Crystal record: Ti2GaGe (P63/mmc)

Ti2GaGe was modelled from Ti2GaC (P63/mmc) by replacing C by Ge.

How was it computed?
VASP relaxed the cell in r2SCAN, with PBE PAW potentials (Ti_sv, Ga_d, Ge_d), a 520 eV cutoff, Gaussian smearing of 0.1 eV. That geometry also served for MVS (VASP) and LDA (GPAW). A copy was also relaxed with PBEsol (VASP).

Computing times, on virtual CPUs of a shared AMD EPYC server
Method | k-points | One run
r2SCAN (VASP) | 13×13×3 | not given
r2SCAN (GPAW) | 13×13×3 | 78 s on 8 CPUs
PBEsol (VASP) | 13×13×3 | not given
LDA (GPAW) | 13×13×3 | 2.8 min on 2 CPUs
MVS (VASP) | 13×13×3 | not given
MS2 (GPAW) | 13×13×3 | 2.4 min on 4 CPUs
PBEsol+DMFT (w2dynamics) | 12×12×2 | not given
One run is the wall time to compute the 8-atom cell from scratch, at fixed geometry with those k-points, plus any analysis of its bands, orbitals and charges, which differs between methods. DMFT's k-points and times are for primitive cells, which can have fewer atoms, and one run covers its bands and all the iterations of its loop.

A machine-learned potential finds that this structure, once disturbed, distorts and gains at least 106 meV per atom. MVS is the meta-GGA “made very simple”, a forerunner of SCAN. The density of states is a broadened average over interpolated bands, and can be 20% or more from the value at the Fermi level itself.

What does the calculation predict?
Property | r2SCAN | PBEsol | MVS | LDA
Formation energy (eV/atom) | −0.347 | −0.331 | n/a | n/a
Volume per atom (Å³) | 17.68 | 17.19 | n/a | n/a
Density of states within 0.4 eV of E_F (states/eV per atom) | 0.56 | 0.68 | 0.50 | 0.70

It has no band gap in r2SCAN, and the states at the Fermi level are mainly Ti d. The machine-learned potential SevenNet-0 has no result, as it relaxes the crystal to another structure. Dynamical mean-field theory (PBEsol+DMFT in w2dynamics; U = 3.7 eV and J = 0.57 eV on Ti d) describes the paramagnet at 600 K. Such results depend on U and J. The paramagnet is a Fermi liquid. It has a mass enhancement of 1.2 and no large unscreened d moment.

Where are the atoms?
{"space_group": "P63/mmc (No. 194)", "abc_angstrom": [3.477, 3.477, 13.507], "angles": [90, 90, 120], "sites": [["Ge", "2a", 0, 0, 0], ["Ti", "4f", 0.6667, 0.3333, 0.1141], ["Ga", "2c", 0.3333, 0.6667, 0.25]]}